Relaxed structures: BaCuAs

Films of BaCuAs with (001) faces were cut to different thicknesses. Each has the bulk's composition, and bare surfaces. Indices refer to the conventional cell of the ordered crystal (P213). The in-plane lattice was held at the bulk's, and all atoms relaxed.

The (001) surface of BaCuAs (P213), 6.6 Å film, relaxed in HSE06:
12
Lattice="6.7533 0 0 0 6.7533 0 0 0 18.2045" pbc="T T F"
Ba 4.5 1.188 6.515
As 5.45 4.525 6.928
Cu 0.28 6.174 6.965
As 1.385 1.275 7.757
Ba 2.478 4.24 8.169
Cu 6.167 2.75 8.556
Cu 2.79 0.627 9.648
Ba 5.855 5.89 10.035
As 4.762 2.102 10.448
Cu 3.656 3.956 11.24
As 2.073 5.605 11.277
Ba 1.124 2.188 11.689

The (001) surface of BaCuAs (P213), 6.6 Å film, relaxed in PBEsol:
12
Lattice="6.6195 0 0 0 6.6195 0 0 0 18.2045" pbc="T T F"
Ba 4.413 1.113 6.523
As 5.372 4.336 6.912
Cu 0.276 5.994 7.009
As 1.318 1.241 7.773
Ba 2.451 4.135 8.217
Cu 6.027 2.656 8.575
Cu 2.718 0.654 9.629
Ba 5.761 5.794 9.987
As 4.628 2.069 10.432
Cu 3.586 3.936 11.196
As 2.062 5.593 11.292
Ba 1.104 2.197 11.682

The (001) surface of BaCuAs (P213), 6.6 Å film, relaxed in r2SCAN:
12
Lattice="6.7034 0 0 0 6.7034 0 0 0 18.2045" pbc="T T F"
Ba 4.486 1.165 6.476
As 5.446 4.429 6.91
Cu 0.256 6.107 7.014
As 1.358 1.247 7.772
Ba 2.451 4.214 8.161
Cu 6.114 2.696 8.56
Cu 2.762 0.656 9.644
Ba 5.802 5.841 10.044
As 4.71 2.105 10.432
Cu 3.607 3.948 11.191
As 2.095 5.626 11.295
Ba 1.134 2.187 11.728

The (001) surface of BaCuAs (P213), 9.9 Å film, relaxed in HSE06:
18
Lattice="6.7533 0 0 0 6.7533 0 0 0 21.5141" pbc="T T F"
Ba 4.357 0.972 6.457
As 5.394 4.493 6.823
Cu 0.325 6.05 6.867
As 1.298 1.182 7.774
Cu 6.085 2.702 8.367
Ba 2.628 4.048 8.353
Cu 2.674 0.641 9.733
Ba 5.984 5.963 9.876
As 4.576 2.138 10.245
As 2.178 5.515 11.269
Ba 0.769 2.587 11.638
Cu 4.079 4.018 11.781
Cu 0.669 6.079 13.147
Ba 4.125 0.671 13.161
As 5.455 4.559 13.74
Cu 6.428 2.673 14.647
As 1.359 1.117 14.691
Ba 2.397 4.348 15.057

The (001) surface of BaCuAs (P213), 9.9 Å film, relaxed in PBEsol:
18
Lattice="6.6195 0 0 0 6.6195 0 0 0 21.5141" pbc="T T F"
Ba 4.286 0.952 6.512
As 5.319 4.334 6.845
Cu 0.31 5.914 6.964
As 1.25 1.177 7.83
Cu 5.944 2.63 8.436
Ba 2.547 4.004 8.365
Cu 2.631 0.658 9.731
Ba 5.83 5.83 9.912
As 4.465 2.132 10.271
As 2.155 5.442 11.243
Ba 0.79 2.52 11.602
Cu 3.988 3.967 11.783
Ba 4.072 0.694 13.149
Cu 0.676 5.94 13.078
As 5.37 4.487 13.684
Cu 6.309 2.604 14.55
As 1.3 1.024 14.669
Ba 2.333 4.262 15.002

The (001) surface of BaCuAs (P213), 9.9 Å film, relaxed in r2SCAN:
18
Lattice="6.7034 0 0 0 6.7034 0 0 0 21.5141" pbc="T T F"
Ba 4.355 0.982 6.432
As 5.399 4.403 6.815
Cu 0.299 6.003 6.927
As 1.275 1.17 7.8
Ba 2.565 4.059 8.311
Cu 6.016 2.659 8.406
Cu 2.67 0.658 9.721
Ba 5.891 5.892 9.91
As 4.524 2.155 10.261
As 2.179 5.507 11.253
Ba 0.812 2.54 11.604
Cu 4.034 4.009 11.793
Cu 0.687 6.011 13.108
Ba 4.138 0.708 13.203
As 5.428 4.522 13.715
Cu 6.404 2.651 14.587
As 1.305 1.051 14.699
Ba 2.348 4.334 15.082

The (001) surface of BaCuAs (P213), 13.2 Å film, relaxed in HSE06:
24
Lattice="6.7533 0 0 0 6.7533 0 0 0 24.8238" pbc="T T F"
Ba 4.383 1.015 6.425
As 5.413 4.527 6.802
Cu 0.347 6.082 6.819
As 1.322 1.216 7.724
Cu 6.119 2.735 8.339
Ba 2.636 4.085 8.325
Cu 2.673 0.7 9.707
Ba 6.03 6.03 9.831
As 4.592 2.175 10.21
As 2.201 5.557 11.229
Ba 0.694 2.686 11.735
Cu 4.111 4.079 11.684
Ba 4.071 0.691 13.089
Cu 0.734 6.051 13.14
As 5.577 4.573 13.594
As 1.216 1.201 14.614
Ba 2.653 4.1 14.993
Cu 6.05 2.677 15.117
Cu 2.742 0.642 16.485
Ba 6.013 6.045 16.498
As 4.699 2.16 17.1
Cu 3.724 4.048 18.005
As 2.036 5.603 18.022
Ba 1.006 2.362 18.399

The (001) surface of BaCuAs (P213), 13.2 Å film, relaxed in PBEsol:
24
Lattice="6.6195 0 0 0 6.6195 0 0 0 24.8238" pbc="T T F"
Ba 4.31 0.985 6.52
As 5.338 4.362 6.86
Cu 0.334 5.941 6.951
As 1.279 1.202 7.818
Cu 5.982 2.651 8.434
Ba 2.556 4.036 8.374
Cu 2.624 0.695 9.749
Ba 5.879 5.883 9.901
As 4.48 2.151 10.252
As 2.175 5.469 11.253
Ba 0.728 2.597 11.703
Cu 4.032 4.007 11.709
Ba 4.038 0.712 13.121
Cu 0.722 5.922 13.115
As 5.485 4.46 13.57
As 1.17 1.159 14.572
Ba 2.569 4.046 14.923
Cu 5.934 2.615 15.074
Cu 2.672 0.659 16.39
Ba 5.865 5.894 16.45
As 4.589 2.108 17.006
Cu 3.644 3.988 17.873
As 2.028 5.567 17.964
Ba 1 2.324 18.304

The (001) surface of BaCuAs (P213), 13.2 Å film, relaxed in r2SCAN:
24
Lattice="6.7034 0 0 0 6.7034 0 0 0 24.8238" pbc="T T F"
Ba 4.376 1.021 6.413
As 5.418 4.438 6.801
Cu 0.324 6.035 6.891
As 1.302 1.202 7.768
Ba 2.578 4.095 8.3
Cu 6.053 2.687 8.378
Cu 2.664 0.703 9.717
Ba 5.943 5.955 9.874
As 4.539 2.184 10.22
As 2.203 5.538 11.238
Ba 0.739 2.627 11.693
Cu 4.08 4.056 11.704
Ba 4.091 0.725 13.131
Cu 0.728 5.999 13.12
As 5.555 4.517 13.586
As 1.188 1.167 14.604
Ba 2.592 4.1 14.95
Cu 6.016 2.648 15.107
Cu 2.701 0.664 16.446
Ba 5.93 5.96 16.524
As 4.654 2.15 17.056
Cu 3.675 4.02 17.933
As 2.066 5.617 18.022
Ba 1.024 2.331 18.41

The (001) surface of BaCuAs (P213), 16.5 Å film, relaxed in HSE06:
30
Lattice="6.7533 0 0 0 6.7533 0 0 0 28.1335" pbc="T T F"
Ba 4.367 0.992 6.394
As 5.395 4.503 6.772
Cu 0.329 6.058 6.789
As 1.302 1.194 7.689
Cu 6.099 2.711 8.312
Ba 2.616 4.06 8.29
Cu 2.656 0.68 9.669
Ba 6.006 6.004 9.802
As 4.576 2.153 10.185
As 2.179 5.535 11.187
Ba 0.689 2.662 11.706
Cu 4.082 4.058 11.655
Ba 4.039 0.655 13.058
Cu 0.736 6.008 13.114
As 5.56 4.553 13.558
As 1.193 1.177 14.575
Cu 6.017 2.631 15.019
Ba 2.714 4.032 15.075
Ba 6.064 6.039 16.428
Cu 2.671 0.681 16.479
As 4.575 2.158 16.947
As 2.178 5.53 17.948
Ba 0.747 2.628 18.331
Cu 4.098 4.057 18.464
Ba 4.137 0.683 19.844
Cu 0.654 6.087 19.821
As 5.451 4.571 20.445
Cu 6.425 2.681 21.344
As 1.359 1.126 21.361
Ba 2.386 4.369 21.74

The (001) surface of BaCuAs (P213), 16.5 Å film, relaxed in PBEsol:
30
Lattice="6.6195 0 0 0 6.6195 0 0 0 28.1335" pbc="T T F"
Ba 4.29 0.97 6.521
As 5.316 4.344 6.86
Cu 0.309 5.923 6.954
As 1.254 1.186 7.816
Cu 5.958 2.635 8.438
Ba 2.531 4.018 8.368
Cu 2.603 0.681 9.744
Ba 5.848 5.863 9.905
As 4.458 2.136 10.258
As 2.143 5.451 11.239
Ba 0.717 2.575 11.71
Cu 3.996 3.995 11.707
Ba 3.996 0.679 13.112
Cu 0.726 5.892 13.129
As 5.467 4.451 13.555
As 1.152 1.142 14.578
Cu 5.894 2.582 15.005
Ba 2.623 3.988 15.021
Cu 2.624 0.685 16.426
Ba 5.902 5.885 16.423
As 4.477 2.141 16.894
As 2.162 5.446 17.876
Ba 0.771 2.553 18.228
Cu 4.017 3.991 18.39
Cu 0.662 5.944 19.695
Ba 4.089 0.708 19.766
As 5.365 4.496 20.318
Cu 6.31 2.614 21.18
As 1.304 1.034 21.273
Ba 2.33 4.28 21.613

The (001) surface of BaCuAs (P213), 16.5 Å film, relaxed in r2SCAN:
30
Lattice="6.7034 0 0 0 6.7034 0 0 0 28.1335" pbc="T T F"
Ba 4.356 1 6.393
As 5.396 4.416 6.781
Cu 0.301 6.013 6.872
As 1.278 1.181 7.744
Ba 2.554 4.073 8.274
Cu 6.03 2.667 8.361
Cu 2.643 0.684 9.691
Ba 5.917 5.932 9.856
As 4.518 2.164 10.204
As 2.175 5.517 11.206
Ba 0.729 2.603 11.677
Cu 4.048 4.038 11.679
Ba 4.05 0.689 13.103
Cu 0.731 5.965 13.111
As 5.538 4.502 13.549
As 1.165 1.15 14.585
Cu 5.972 2.613 15.022
Ba 2.653 4.04 15.03
Cu 2.656 0.686 16.455
Ba 5.975 5.955 16.457
As 4.528 2.165 16.927
As 2.185 5.516 17.93
Ba 0.786 2.58 18.277
Cu 4.06 4.036 18.443
Cu 0.673 6.019 19.773
Ba 4.149 0.721 19.859
As 5.425 4.533 20.389
Cu 6.403 2.662 21.262
As 1.308 1.064 21.352
Ba 2.347 4.352 21.741
